Relaxed structures: MnPd4Al5

Films of MnPd4Al5 were cut with (110) or (101) faces. Each has the bulk's composition, and bare surfaces. Indices refer to the conventional cell of the ordered crystal (P4/mmm). On the cubic axes of the simpler crystal in which Mn and Pd aren't told apart, (110) is of the type {110} and (101) is of the type {510}. The in-plane lattice was held at the bulk's, and all atoms relaxed.

MnPd4Al5 (P4/mmm), spin-polarized, relaxed in PBEsol:
{"group": "P4/mmm", "cell": {"a": 3.007, "c": 15.122}, "sites": [["Al", "1d", 0.5, 0.5, 0.5], ["Al", "2h", 0.5, 0.5, 0.0899], ["Al", "2h", 0.5, 0.5, 0.296], ["Mn", "1a", 0, 0, 0], ["Pd", "2g", 0, 0, 0.1949], ["Pd", "2g", 0, 0, 0.3959]]}

The (110) surface of MnPd4Al5 (P4/mmm), 8.5 Å film, spin-polarized, relaxed in PBEsol:
40
Lattice="15.1227 0 0 0 4.2525 0 0 0 19.379" pbc="T T F"
Al 4.536 0 6.39
Al 7.561 0 6.393
Al 10.587 0 6.39
Al 1.525 0 6.491
Al 13.597 0 6.491
Pd 3.004 2.126 6.547
Pd 6.048 2.126 6.522
Pd 9.075 2.126 6.522
Pd 12.118 2.126 6.547
Mn 0 2.126 6.713
Al 4.559 2.126 8.546
Al 10.564 2.126 8.546
Al 1.531 2.126 8.647
Al 7.561 2.126 8.552
Al 13.592 2.126 8.647
Mn 0 0 8.654
Pd 3.069 0 8.677
Pd 6.052 0 8.676
Pd 9.071 0 8.676
Pd 12.054 0 8.677
Al 1.531 0 10.732
Al 13.592 0 10.732
Mn 0 2.126 10.725
Pd 3.069 2.126 10.702
Pd 6.052 2.126 10.703
Pd 9.071 2.126 10.703
Pd 12.054 2.126 10.702
Al 4.559 0 10.833
Al 7.561 0 10.827
Al 10.564 0 10.833
Mn 0 0 12.666
Pd 3.004 0 12.832
Pd 12.118 0 12.832
Pd 6.048 0 12.857
Pd 9.075 0 12.857
Al 1.525 2.126 12.888
Al 13.597 2.126 12.888
Al 4.536 2.126 12.989
Al 7.561 2.126 12.986
Al 10.587 2.126 12.989

The (101) surface of MnPd4Al5 (P4/mmm), 11.8 Å film, spin-polarized, relaxed in PBEsol:
40
Lattice="15.4188 0 0 0 3.007 0 0 0 24.2675" pbc="T T F"
Pd 9.116 0 6.599
Al 0.932 1.503 6.682
Al 4.131 1.503 7.177
Pd 12.011 0 7.253
Al 7.365 1.503 7.535
Mn 14.678 0 7.732
Pd 2.319 0 8.216
Al 10.23 1.503 8.236
Pd 5.588 0 8.641
Al 13.044 1.503 9
Al 0.456 1.503 9.467
Pd 8.438 0 9.567
Al 3.643 1.503 9.966
Pd 11.264 0 10.215
Mn 14.215 0 10.637
Al 6.568 1.503 10.595
Pd 1.77 0 11.161
Al 9.501 1.503 11.36
Pd 4.767 0 11.768
Al 12.605 1.503 11.918
Al 15.299 1.503 12.349
Pd 7.718 0 12.499
Al 2.985 1.503 12.907
Pd 10.716 0 13.106
Mn 13.69 0 13.631
Al 5.918 1.503 13.672
Pd 1.221 0 14.052
Al 8.843 1.503 14.301
Pd 4.048 0 14.701
Al 12.029 1.503 14.801
Al 14.861 1.503 15.267
Pd 6.898 0 15.627
Al 2.256 1.503 16.032
Pd 10.166 0 16.051
Mn 13.226 0 16.536
Al 5.121 1.503 16.733
Pd 0.475 0 17.015
Al 8.355 1.503 17.09
Al 11.554 1.503 17.585
Pd 3.369 0 17.669

The (101) surface of MnPd4Al5 (P4/mmm), 11.8 Å film, spin-polarized, relaxed in r2SCAN (doubtful):
40
Lattice="15.936 0 0 0 3.0135 0 0 0 24.2675" pbc="T T F"
Pd 9.334 0 6.586
Al 1.061 1.507 6.654
Al 4.278 1.507 7.22
Pd 12.266 0 7.251
Mn 15.074 0 7.603
Al 7.591 1.507 7.558
Pd 2.467 0 8.203
Al 10.464 1.507 8.236
Pd 5.772 0 8.615
Al 13.319 1.507 8.963
Al 0.552 1.507 9.436
Pd 8.632 0 9.569
Al 3.81 1.507 9.985
Pd 11.512 0 10.196
Al 6.765 1.507 10.59
Mn 14.655 0 10.708
Pd 1.921 0 11.151
Al 9.737 1.507 11.361
Pd 4.979 0 11.773
Al 12.794 1.507 11.899
Al 0.11 1.507 12.368
Pd 7.925 0 12.494
Al 3.168 1.507 12.906
Pd 10.984 0 13.117
Mn 14.185 0 13.559
Al 6.139 1.507 13.678
Pd 1.393 0 14.071
Al 9.095 1.507 14.283
Pd 4.273 0 14.699
Al 12.353 1.507 14.831
Al 15.521 1.507 15.304
Pd 7.133 0 15.652
Al 2.44 1.507 16.031
Pd 10.437 0 16.065
Mn 13.766 0 16.664
Al 5.314 1.507 16.709
Pd 0.639 0 17.017
Al 8.626 1.507 17.048
Al 11.843 1.507 17.614
Pd 3.57 0 17.681
